Relaxed structures: ZrSn3SSe7

In ZrSn3SSe7, one Se atom in 14 (site 1 of 7) was replaced by N, Cl or Te. All runs used one cell of 24 atoms, in which the atoms and the lattice relaxed.

ZrSn3SSe7 (P1), relaxed in rVV10 (our DFT code):
24
Lattice="-0.0099 -7.7949 -0.0011 -1.6985 3.8962 6.5674 -10.8293 1.9341 -6.2457" pbc="T T T"
Se -9.554 -3.917 -4.795
Se -9.549 -0.02 -4.794
Se -7.133 -5.851 -2.997
Sn -11.666 -3.915 -2.991
Se -7.128 -1.953 -2.996
Sn -11.661 -0.018 -2.991
Se -10.402 -1.967 -1.47
Se -10.397 1.93 -1.47
Zr -6.07 -3.906 -1.428
Zr -6.065 -0.008 -1.427
Se -4.606 -1.956 -0.104
Se -4.601 1.942 -0.103
S -7.804 -3.9 0.39
S -7.799 -0.003 0.39
Se -2.133 -3.899 1.772
Sn -6.56 -1.953 1.827
Se -2.128 -0.001 1.772
Sn -6.555 1.945 1.828
Se -5.474 -0.006 3.43
Se -5.469 3.891 3.43
Se -2.987 -1.951 5.026
Se -2.982 1.947 5.027
Sn -1.722 -3.901 6.544
Sn -1.717 -0.004 6.545

ZrSn3SSe7 (P1), relaxed in SCAN+rVV10 (VASP):
24
Lattice="0.0025 -7.6165 -0.0033 -1.6772 3.8116 6.4111 -11.2003 1.9057 -6.2362" pbc="T T T"
Se -9.917 -3.79 -4.8
Se -9.919 0.018 -4.798
Sn -11.997 -3.782 -3.056
Sn -11.998 0.026 -3.055
Se -7.32 -5.736 -2.998
Se -7.322 -1.928 -2.996
Se -10.75 -1.882 -1.576
Se -10.751 1.926 -1.574
Zr -6.218 -3.842 -1.47
Zr -6.219 -0.034 -1.468
Se -4.814 -1.925 -0.137
Se -4.815 1.883 -0.136
Sn -12.841 -1.876 0.15
Sn -12.842 1.932 0.152
S -7.996 -3.821 0.34
S -7.997 -0.012 0.342
Se -2.052 -3.79 1.719
Sn -6.805 -1.907 1.698
Se -2.054 0.018 1.721
Sn -6.806 1.901 1.699
Se -5.675 -0.007 3.204
Se -5.677 3.801 3.206
Se -2.894 -1.883 4.913
Se -2.895 1.925 4.915

ZrSn3SSe7 (P1), relaxed in HSE06+D3(BJ) (our DFT code):
24
Lattice="0.0031 -7.5008 -0.0021 -1.6713 3.7529 6.2901 -10.7448 1.8781 -6.0139" pbc="T T T"
Se -9.493 -3.746 -4.603
Se -9.494 0.004 -4.602
Se -7.07 -5.628 -2.908
Sn -11.541 -3.747 -2.879
Se -7.072 -1.877 -2.907
Sn -11.542 0.004 -2.878
Zr -5.95 -3.757 -1.397
Se -10.317 -1.871 -1.407
Zr -5.951 -0.006 -1.396
Se -10.318 1.88 -1.406
Se -4.554 -1.874 -0.081
Se -4.556 1.877 -0.08
S -7.757 -3.744 0.383
S -7.758 0.006 0.384
Se -2.059 -3.75 1.703
Sn -6.56 -1.865 1.711
Se -2.061 0 1.704
Sn -6.561 1.886 1.712
Se -5.421 0.007 3.175
Se -5.422 3.757 3.176
Se -2.905 -1.873 4.81
Se -2.906 1.877 4.811
Sn -1.678 -3.748 6.276
Sn -1.679 0.003 6.277

N substituting for Se (site 1 of 7) in ZrSn3SSe7 (P1), 1 in 14, relaxed in rVV10 (our DFT code):
24
Lattice="-0.023 -7.8147 -0.0014 -1.8198 3.9033 6.5541 -10.472 1.9223 -5.9345" pbc="T T T"
Se -9.22 -3.97 -4.464
Se -9.176 -0.014 -4.486
Se -6.885 -1.964 -2.916
Sn -11.325 -0.035 -2.688
Se -7.045 1.948 -2.531
Se -10.124 -2.01 -1.183
Se -10.114 1.93 -1.158
Zr -5.629 -3.604 -1.15
Zr -5.633 -0.334 -1.144
N -4.993 -1.97 -0.289
Se -4.44 1.932 0.053
S -7.636 -3.874 0.53
S -7.637 -0.055 0.531
Sn -12.286 1.92 0.6
Se -2.154 -3.874 1.729
Se -2.151 -0.037 1.734
Sn -6.449 1.941 1.932
Sn -6.991 -1.966 2.184
Sn -0.924 -5.868 3.225
Se -5.414 -0.097 3.475
Se -5.404 3.965 3.482
Se -3.053 -1.954 5.006
Se -3.075 1.945 4.988
Sn -1.84 -3.92 6.513

N substituting for Se (site 1 of 7) in ZrSn3SSe7 (P1), 1 in 14, relaxed in r2SCAN+D3(BJ) (our DFT code) (doubtful: it relaxed to a cell whose proportions differ from the given one's by over 8%):
24
Lattice="-0.0197 -7.5023 -0.0013 -1.6601 3.7475 6.3759 -10.9863 1.8514 -6.1746" pbc="T T T"
Se -9.707 -3.781 -4.713
Se -9.677 -0.022 -4.725
Sn -11.809 -3.775 -3.003
Se -7.132 -1.888 -3.004
Sn -11.761 -0.024 -2.992
Se -7.15 -5.639 -2.916
Se -10.537 -1.915 -1.52
Se -10.524 1.861 -1.527
Zr -5.864 -3.558 -1.284
Zr -5.864 -0.229 -1.278
N -5.468 -1.895 -0.242
Se -4.594 1.854 -0.061
Sn -12.635 -1.903 0.192
Sn -12.618 1.853 0.195
S -7.906 -3.838 0.269
S -7.903 0.062 0.272
Sn -6.856 -1.889 1.61
Se -2.062 -3.728 1.714
Se -2.053 -0.017 1.713
Sn -6.671 1.861 1.666
Se -5.538 -0.066 3.129
Se -5.532 3.781 3.137
Se -2.886 -1.872 4.895
Se -2.901 1.877 4.899

N substituting for Se (site 1 of 7) in ZrSn3SSe7 (P1), 1 in 14, relaxed in HSE06+D3(BJ) (our DFT code):
24
Lattice="-0.0375 -7.5181 -0.0037 -1.6719 3.7534 6.274 -10.2789 1.8275 -5.8512" pbc="T T T"
Se -9.035 -3.832 -4.423
Se -8.993 -0.034 -4.436
Se -6.758 -1.902 -2.851
Sn -11.135 -3.809 -2.764
Se -6.755 -5.668 -2.678
Sn -11.06 -0.053 -2.733
Se -9.869 -1.953 -1.287
Se -9.832 1.848 -1.31
Zr -5.531 -3.553 -1.168
Zr -5.552 -0.273 -1.131
N -5.149 -1.922 -0.087
Se -4.293 1.837 0.035
S -7.56 -3.864 0.401
Sn -11.96 -1.937 0.393
S -7.564 0.051 0.412
Sn -11.907 1.829 0.407
Se -2.055 -3.723 1.657
Sn -6.544 -1.91 1.699
Se -2.047 -0.026 1.661
Sn -6.309 1.853 1.773
Se -5.228 -0.099 3.203
Se -5.216 3.785 3.226
Se -2.879 -1.874 4.803
Se -2.898 1.872 4.795

Cl substituting for Se (site 1 of 7) in ZrSn3SSe7 (P1), 1 in 14, spin-polarized, relaxed in rVV10 (our DFT code):
24
Lattice="-0.0001 -7.7616 0.002 -1.7265 3.8791 6.5998 -10.9094 1.9419 -6.2606" pbc="T T T"
Se -9.633 -3.872 -4.796
Se -9.62 -0.006 -4.815
Sn -11.761 -3.879 -2.994
Se -7.109 -1.94 -2.979
Sn -11.73 0 -2.987
Se -7.325 1.942 -2.835
Zr -6.014 -3.882 -1.452
Se -10.477 -1.951 -1.476
Zr -6.017 0.003 -1.453
Se -10.495 1.953 -1.453
Cl -4.724 -1.939 -0.152
Se -4.602 1.939 -0.109
S -7.776 -3.837 0.339
S -7.781 -0.041 0.339
Se -2.13 -3.863 1.771
Se -2.118 -0.017 1.769
Sn -6.584 1.938 1.836
Sn -6.958 -1.942 2.032
Se -5.518 -0.053 3.44
Se -5.522 3.928 3.441
Se -2.988 -1.948 5.048
Se -3.01 1.943 5.04
Sn -1.719 -3.881 6.569
Sn -1.747 -0.003 6.569

Cl substituting for Se (site 1 of 7) in ZrSn3SSe7 (P1), 1 in 14, spin-polarized, relaxed in r2SCAN+D3(BJ) (our DFT code):
24
Lattice="-0.0002 -7.593 0.0012 -1.6745 3.7955 6.4541 -11.1334 1.8989 -6.2663" pbc="T T T"
Se -9.879 -3.793 -4.821
Se -9.873 -0.003 -4.83
Sn -11.954 -3.796 -3.061
Sn -11.941 -0.001 -3.058
Se -7.208 -1.898 -2.998
Se -7.391 -5.693 -2.881
Se -10.705 -1.904 -1.585
Se -10.715 1.903 -1.574
Zr -6.083 -3.809 -1.507
Zr -6.084 0.014 -1.508
Cl -4.822 -1.898 -0.195
Se -4.74 1.898 -0.131
Sn -12.793 -1.898 0.166
S -7.854 -3.75 0.271
S -7.856 -0.044 0.272
Se -2.067 -3.788 1.737
Se -2.06 -0.009 1.737
Sn -6.734 1.897 1.714
Sn -7.024 -1.899 1.886
Se -5.62 -0.049 3.24
Se -5.621 3.84 3.24
Se -2.9 -1.902 4.958
Se -2.911 1.899 4.953
Sn -1.673 -0.002 6.433

Te substituting for Se (site 1 of 7) in ZrSn3SSe7 (P1), 1 in 14, relaxed in rVV10 (our DFT code):
24
Lattice="0.0016 -7.7993 0.0008 -1.6904 3.8993 6.5932 -11.0329 1.9528 -6.3462" pbc="T T T"
Se -9.712 -3.894 -4.91
Se -9.75 0.002 -4.888
Se -7.274 -5.85 -3.131
Sn -11.778 -3.895 -3.06
Sn -11.852 0.004 -3.069
Se -7.302 -1.95 -3.042
Zr -6.265 -3.948 -1.536
Se -10.567 -1.926 -1.532
Zr -6.261 0.048 -1.538
Se -10.566 1.935 -1.54
Se -4.762 1.952 -0.154
Te -4.464 -1.951 -0.125
S -7.898 -3.891 0.355
S -7.891 -0.011 0.355
Se -2.102 -3.929 1.808
Sn -6.596 -1.95 1.818
Se -2.103 0.031 1.807
Sn -6.69 1.95 1.797
Se -5.613 0.019 3.461
Se -5.611 3.882 3.461
Se -2.932 1.95 5.034
Se -2.97 -1.949 5.054
Sn -1.695 -3.896 6.573
Sn -1.696 -0.002 6.57

Te substituting for Se (site 1 of 7) in ZrSn3SSe7 (P1), 1 in 14, relaxed in r2SCAN+D3(BJ) (our DFT code):
24
Lattice="0.0006 -7.5997 0.0003 -1.6563 3.7998 6.4431 -11.3093 1.9009 -6.3284" pbc="T T T"
Se -10.016 -3.799 -4.89
Se -10.037 0.001 -4.879
Se -7.394 -5.7 -3.13
Sn -12.06 -3.798 -3.107
Se -7.421 -1.9 -3.063
Sn -12.102 0.001 -3.113
Zr -6.353 -3.838 -1.569
Se -10.847 -1.887 -1.628
Zr -6.352 0.038 -1.57
Se -10.845 1.889 -1.63
Te -4.613 -1.9 -0.163
Se -4.917 1.901 -0.174
Sn -12.942 -1.897 0.106
Sn -12.942 1.899 0.106
S -8.034 -3.788 0.296
S -8.032 -0.012 0.296
Sn -6.779 -1.9 1.67
Sn -6.858 1.9 1.685
Se -2.038 -3.817 1.764
Se -2.038 0.017 1.764
Se -5.749 0.008 3.244
Se -5.749 3.793 3.244
Se -2.855 1.899 4.946
Se -2.881 -1.899 4.96

Te substituting for Se (site 1 of 7) in ZrSn3SSe7 (P1), 1 in 14, relaxed in HSE06+D3(BJ) (our DFT code):
24
Lattice="-0.0032 -7.4496 -0.0009 -1.6343 3.7249 6.3712 -10.8642 1.8571 -6.1781" pbc="T T T"
Se -9.579 -3.731 -4.767
Se -9.608 -0.01 -4.751
Se -7.191 -5.596 -3.06
Sn -11.582 -3.732 -2.985
Se -7.203 -1.865 -3.003
Sn -11.646 -0.007 -2.995
Zr -6.087 -3.764 -1.543
Se -10.392 -1.852 -1.509
Zr -6.114 0.026 -1.518
Se -10.389 1.838 -1.511
Te -4.383 -1.862 -0.093
Se -4.655 1.857 -0.123
S -7.786 -3.721 0.313
S -7.804 0 0.327
Sn -6.573 -1.86 1.692
Sn -6.617 1.869 1.697
Se -2.034 -3.752 1.751
Se -2.031 0.024 1.752
Se -5.495 0.017 3.267
Se -5.509 3.72 3.265
Se -2.873 -1.866 4.891
Se -2.836 1.861 4.866
Sn -1.634 -3.725 6.359
Sn -1.635 -0.004 6.358
